Relaxed structures: Sn5GeSi2

In Sn5GeSi2, every Sn atom was replaced by C or Pb. Each began in the structure of Sn5GeSi2, and the atoms and the lattice relaxed within its symmetry.

Sn5GeSi2 (Cm), relaxed in r2SCAN (VASP):
{"group": "Cm", "cell": {"a": 14.498, "b": 4.365, "c": 7.57, "beta": 99.99}, "sites": [["Ge", "2a", 0.0623, 0.5, 0.1868], ["Si", "2a", 0.3106, 0, 0.433], ["Si", "2a", 0.3142, 0.5, 0.943], ["Sn", "2a", 0.0635, 0, 0.6879], ["Sn", "2a", 0.2491, 0.5, 0.2505], ["Sn", "2a", 0.2609, 0, 0.7536], ["Sn", "2a", 0.4928, 0, 0.4838], ["Sn", "2a", 0.4966, 0.5, 0.0114]]}

GeC5Si2 (Cm), relaxed in r2SCAN (VASP):
{"group": "Cm", "cell": {"a": 9.864, "b": 2.99, "c": 5.222, "beta": 99.38}, "sites": [["C", "2a", 0.2359, 0, 0.7456], ["C", "2a", 0.2724, 0.5, 0.2553], ["C", "2a", 0.435, 0.5, 0.3022], ["C", "2a", 0.4924, 0, 0.4614], ["C", "2a", 0.4999, 0.5, 0.0456], ["Ge", "2a", 0.4365, 0, 0.8153], ["Si", "2a", 0.1849, 0.5, 0.5492], ["Si", "2a", 0.193, 0, 0.0753]]}

GeC5Si2 (Cm), relaxed in PBE (VASP):
{"group": "Cm", "cell": {"a": 9.912, "b": 3.002, "c": 5.25, "beta": 99.36}, "sites": [["C", "2a", 0.2354, 0, 0.7455], ["C", "2a", 0.2735, 0.5, 0.2556], ["C", "2a", 0.435, 0.5, 0.3022], ["C", "2a", 0.4919, 0, 0.4596], ["C", "2a", 0.4998, 0.5, 0.0475], ["Ge", "2a", 0.4367, 0, 0.8153], ["Si", "2a", 0.1846, 0.5, 0.5483], ["Si", "2a", 0.193, 0, 0.0759]]}

Pb5GeSi2 (Cm), relaxed in PBE (VASP):
{"group": "Cm", "cell": {"a": 15.456, "b": 4.525, "c": 8.033, "beta": 99.36}, "sites": [["Ge", "2a", 0.0635, 0.5, 0.1864], ["Pb", "2a", 0.0665, 0, 0.6933], ["Pb", "2a", 0.2488, 0.5, 0.2498], ["Pb", "2a", 0.2653, 0, 0.7544], ["Pb", "2a", 0.4875, 0, 0.4728], ["Pb", "2a", 0.493, 0.5, 0.0161], ["Si", "2a", 0.3104, 0, 0.4318], ["Si", "2a", 0.3149, 0.5, 0.9454]]}

Pb5GeSi2 (Cm), held on the lattice of Sn5GeSi2, relaxed in r2SCAN (VASP):
{"group": "Cm", "cell": {"a": 14.498, "b": 4.365, "c": 7.57, "beta": 99.99}, "sites": [["Ge", "2a", 0.0618, 0.5, 0.1845], ["Pb", "2a", 0.0675, 0, 0.6899], ["Pb", "2a", 0.2474, 0.5, 0.2521], ["Pb", "2a", 0.268, 0, 0.7559], ["Pb", "2a", 0.4893, 0, 0.477], ["Pb", "2a", 0.4944, 0.5, 0.0136], ["Si", "2a", 0.3087, 0, 0.4304], ["Si", "2a", 0.3128, 0.5, 0.9466]]}

Pb5GeSi2 (Cm), held on the lattice of Sn5GeSi2, relaxed in PBE (VASP):
{"group": "Cm", "cell": {"a": 14.659, "b": 4.416, "c": 7.658, "beta": 99.98}, "sites": [["Ge", "2a", 0.4377, 0, 0.8167], ["Pb", "2a", 0.0068, 0, 0.9857], ["Pb", "2a", 0.0106, 0.5, 0.5239], ["Pb", "2a", 0.2318, 0.5, 0.2443], ["Pb", "2a", 0.252, 0, 0.7472], ["Pb", "2a", 0.4325, 0.5, 0.3088], ["Si", "2a", 0.1878, 0, 0.0537], ["Si", "2a", 0.1908, 0.5, 0.5697]]}
